AgAu3Al4O8 (R-3m)

AgAu3Al4O8 was built from CuAlO2 (R-3m) by replacing 25% of the Cu by Ag in an ordered pattern, then replacing Cu by Au.

How was it computed?
Our DFT code relaxed the cell in HSE06, with our DFT code's soft PAW datasets, plane waves to 420 eV, Gaussian smearing of 0.02 eV, and energies, forces and stresses corrected to twice the k-points along each axis by r2SCAN's change. A copy was also relaxed with r2SCAN (our DFT code), the machine-learned potential SevenNet-0 and r2SCAN+D4 (our DFT code).

Computing times, on virtual CPUs of a shared AMD EPYC server
Method | k-points | One run
HSE06 (our DFT code) | 4×4×4 | 68 s on 2 CPUs
r2SCAN (our DFT code) | 6×6×6 | 66 s on 1 CPU
r2SCAN+D4 (our DFT code) | 6×6×6 | 29 s on 1 CPU
mTASK (VASP) | 6×6×6 | not given
DD-RSH-CAM (our DFT code) | 3×3×3 | 74 s on 1 CPU
SevenNet-0 | n/a | under 1 s on 1 CPU
One run is the wall time to compute the 16-atom cell from scratch, at fixed geometry with those k-points, plus any analysis of its bands, orbitals and charges, which differs between methods. One run of DD-RSH-CAM (our DFT code) leaves out the run for its permittivity. Semilocal runs correct the energies, forces and stresses of HSE06 (our DFT code) for a coarse k-mesh, and a single run's time leaves them out.

Where are the atoms?
data_AgAu3Al4O8
_symmetry_space_group_name_H-M 'R-3m'
_symmetry_Int_Tables_number 166
_cell_length_a 5.804
_cell_length_b 5.804
_cell_length_c 18.259
_cell_angle_alpha 90
_cell_angle_beta 90
_cell_angle_gamma 120
loop_
_atom_site_label
_atom_site_fract_x
_atom_site_fract_y
_atom_site_fract_z
O1 0 0 0.1187
O2 0.0038 0.5019 0.1137
Al1 0 0.5 0.5
Al2 0 0 0.5
Ag1 0 0 0
Au1 0 0.5 0

Al has 6 O at 1.89 to 1.94 Å.

What does the calculation predict?
Property | HSE06 | r2SCAN | SevenNet-0 | r2SCAN+D4
Band gap (eV) | 1.98 | 1.12 | n/a | 1.14
Formation energy (eV/atom) | −1.968 | −2.124 | −1.938 | −2.159
Volume per atom (Å³) | 11.10 | 11.10 | 11.50 | 11.01
Bulk modulus (GPa) | 186 | 189 | 168 | n/a
Harmonic-mean electron mass (m_e) | 0.658 | 0.629 | n/a | 0.636
Harmonic-mean hole mass (m_e) | 0.37 | 0.41 | n/a | 0.41
Shear modulus (GPa) | 78 | 77 | 58 | n/a

In HSE06 the gap is direct.

What is known of its stability?
At 0 K, PBEsol in our DFT code finds no imaginary vibration at the zone centre.